Relaxed structures: La3Ag2Zn

The outermost plane of La on both faces of a (110) film of La3Ag2Zn was replaced by Y, Nd or Gd. The film has 24 atoms in its cell. They relaxed, at the in-plane lattice that an earlier step gave it.

A (110) film of La3Ag2Zn, about 11 Å thick ({110} on the underlying cubic axes), relaxed in PBEsol (VASP):
24
Lattice="11.1582 0 0 0 5.283 0 0 0 20.9246" pbc="T T F"
La 0 2.642 6.415
La 3.77 2.642 6.414
La 7.389 2.642 6.414
Zn 5.579 0 6.776
Ag 1.884 0 6.864
Ag 9.275 0 6.864
Ag 1.902 2.642 8.836
Ag 9.256 2.642 8.836
Zn 5.579 2.642 8.886
La 0 0 9.345
La 3.782 0 9.359
La 7.376 0 9.359
La 0 2.642 11.58
La 3.782 2.642 11.566
La 7.376 2.642 11.566
Zn 5.579 0 12.039
Ag 1.902 0 12.089
Ag 9.256 0 12.089
Ag 1.884 2.642 14.06
Zn 5.579 2.642 14.148
Ag 9.275 2.642 14.06
La 0 0 14.51
La 3.77 0 14.511
La 7.389 0 14.511

A (110) film of La3Ag2Zn, about 11 Å thick ({110} on the underlying cubic axes), relaxed in PBEsol+D3(BJ)-ATM (our DFT code):
24
Lattice="11.1582 0 0 0 5.283 0 0 0 20.9246" pbc="T T F"
La 0 2.642 6.523
La 3.771 2.642 6.474
La 7.387 2.642 6.474
Zn 5.579 0 6.829
Ag 1.883 0 6.949
Ag 9.275 0 6.949
Ag 1.931 2.642 8.891
Zn 5.579 2.642 8.909
Ag 9.227 2.642 8.891
La 0 0 9.416
La 3.796 0 9.391
La 7.363 0 9.391
La 0 2.642 11.508
La 3.796 2.642 11.533
La 7.363 2.642 11.533
Ag 1.931 0 12.034
Zn 5.579 0 12.016
Ag 9.227 0 12.034
Ag 1.883 2.642 13.975
Ag 9.275 2.642 13.975
Zn 5.579 2.642 14.095
La 0 0 14.401
La 3.771 0 14.451
La 7.387 0 14.451

A (110) film of La3Ag2Zn, about 11 Å thick ({110} on the underlying cubic axes), relaxed in r2SCAN (our DFT code):
24
Lattice="11.1582 0 0 0 5.283 0 0 0 20.9246" pbc="T T F"
La 0 2.642 6.251
La 3.775 2.642 6.287
La 7.384 2.642 6.287
Zn 5.579 0 6.698
Ag 1.892 0 6.758
Ag 9.266 0 6.758
Ag 1.885 2.642 8.756
Zn 5.579 2.642 8.818
Ag 9.273 2.642 8.756
La 0 0 9.277
La 3.781 0 9.341
La 7.377 0 9.341
La 0 2.642 11.647
La 3.781 2.642 11.583
La 7.377 2.642 11.583
Zn 5.579 0 12.107
Ag 1.885 0 12.169
Ag 9.273 0 12.169
Ag 1.892 2.642 14.166
Zn 5.579 2.642 14.227
Ag 9.266 2.642 14.166
La 3.775 0 14.638
La 7.384 0 14.638
La 0 0 14.674

A (110) film of La3Ag2Zn, about 11 Å thick ({110} on the underlying cubic axes), with Y for the outermost La, relaxed in PBEsol (VASP):
24
Lattice="11.1582 0 0 0 5.283 0 0 0 21.1027" pbc="T T F"
Y 0 2.642 6.739
Y 3.778 2.642 6.743
Y 7.38 2.642 6.743
Zn 5.579 0 6.782
Ag 1.892 0 6.893
Ag 9.266 0 6.893
Ag 1.905 2.642 8.978
Ag 9.253 2.642 8.978
Zn 5.579 2.642 9.096
La 3.778 0 9.343
La 7.38 0 9.343
La 0 0 9.357
La 0 2.642 11.745
La 3.778 2.642 11.76
La 7.38 2.642 11.76
Zn 5.579 0 12.007
Ag 1.905 0 12.125
Ag 9.253 0 12.125
Ag 1.892 2.642 14.21
Ag 9.266 2.642 14.21
Zn 5.579 2.642 14.32
Y 0 0 14.363
Y 3.778 0 14.359
Y 7.38 0 14.359

A (110) film of La3Ag2Zn, about 11 Å thick ({110} on the underlying cubic axes), with Y for the outermost La, relaxed in PBEsol+D3(BJ)-ATM (our DFT code):
24
Lattice="11.1582 0 0 0 5.283 0 0 0 21.1027" pbc="T T F"
Zn 5.579 0 6.824
Y 3.786 2.642 6.774
Y 7.372 2.642 6.774
Y 0 2.642 6.887
Ag 1.863 0 6.999
Ag 9.295 0 6.999
Ag 1.975 2.642 9.031
Ag 9.183 2.642 9.031
Zn 5.579 2.642 9.103
La 3.797 0 9.368
La 7.361 0 9.368
La 0 0 9.499
La 0 2.642 11.604
La 3.797 2.642 11.734
La 7.361 2.642 11.734
Zn 5.579 0 12
Ag 1.975 0 12.071
Ag 9.183 0 12.071
Ag 1.863 2.642 14.104
Ag 9.295 2.642 14.104
Y 0 0 14.215
Y 3.786 0 14.329
Y 7.372 0 14.329
Zn 5.579 2.642 14.278

A (110) film of La3Ag2Zn, about 11 Å thick ({110} on the underlying cubic axes), with Y for the outermost La, relaxed in r2SCAN (our DFT code):
24
Lattice="11.1582 0 0 0 5.283 0 0 0 21.1027" pbc="T T F"
Y 0 2.642 6.6
Y 3.783 2.642 6.637
Y 7.375 2.642 6.637
Zn 5.579 0 6.691
Ag 1.91 0 6.788
Ag 9.248 0 6.788
Ag 1.887 2.642 8.905
Ag 9.271 2.642 8.905
Zn 5.579 2.642 9.035
La 0 0 9.288
La 3.778 0 9.328
La 7.38 0 9.328
La 0 2.642 11.815
La 3.778 2.642 11.774
La 7.38 2.642 11.774
Zn 5.579 0 12.067
Ag 1.887 0 12.198
Ag 9.271 0 12.198
Ag 1.91 2.642 14.314
Ag 9.248 2.642 14.314
Zn 5.579 2.642 14.412
Y 0 0 14.503
Y 3.783 0 14.466
Y 7.375 0 14.466
